Crystal record: Pt3Cu5 (P2/m)

This crystal was modelled from Ni3Cu5 (P2/m; itself made from Cu by substitution) by replacing Ni by Pt.

Method
Quantum ESPRESSO relaxed the cell in PBE, with GBRV 1.5 ultrasoft PBE pseudopotentials, cutoffs of 45 Ry for the orbitals and 360 Ry for the density, and Gaussian smearing of 0.1 eV. A copy was also relaxed with the machine-learned potential SevenNet-0.

Computing times, on virtual CPUs of a shared server
Method | k-points | One run
PBE (Quantum ESPRESSO) | 8×14×5 | 2.8 min on 16 CPUs
revTPSS (VASP) | 8×14×5 | not given
SevenNet-0 | n/a | under 1 s on 1 CPU
One run is the wall time to compute the 8-atom cell from scratch, at fixed geometry with those k-points, plus any analysis of its bands, orbitals and charges, which differs between methods.

The density of states is a broadened average over interpolated bands, and can be 20% or more from the value at the Fermi level itself.

Properties
Property | PBE | SevenNet-0
Formation energy (eV/atom) | −0.120 | −0.156
Volume per atom (Å³) | 13.41 | 13.50
Bulk modulus (GPa) | n/a | 183
Density of states at E_F (states/eV per atom) | 0.56 | n/a

It has no band gap in PBE, and the states at the Fermi level are mainly Pt d and Cu d. The force field EAM disagrees on the volume per atom, giving 12.34 Å³.

Stability
At 0 K, SevenNet-0 finds no imaginary vibration in a supercell of 64 atoms.

Structure
The crystal is monoclinic (P2/m). Its primitive cell in JSON:
{"lattice_angstrom": [[-0.932, 4.4045, 0.0], [0.0, 0.0, 2.7528], [8.8959, -0.2358, 0.0]], "species": ["Pt", "Pt", "Pt", "Cu", "Cu", "Cu", "Cu", "Cu"], "fractional": [[0.7595, 0.0, 0.7438], [0.2405, 0.0, 0.2562], [0.5, 0.0, 0.0], [0.5, 0.5, 0.5], [0.0, 0.5, 0.0], [0.2554, 0.5, 0.7424], [0.0, 0.0, 0.5], [0.7446, 0.5, 0.2576]]}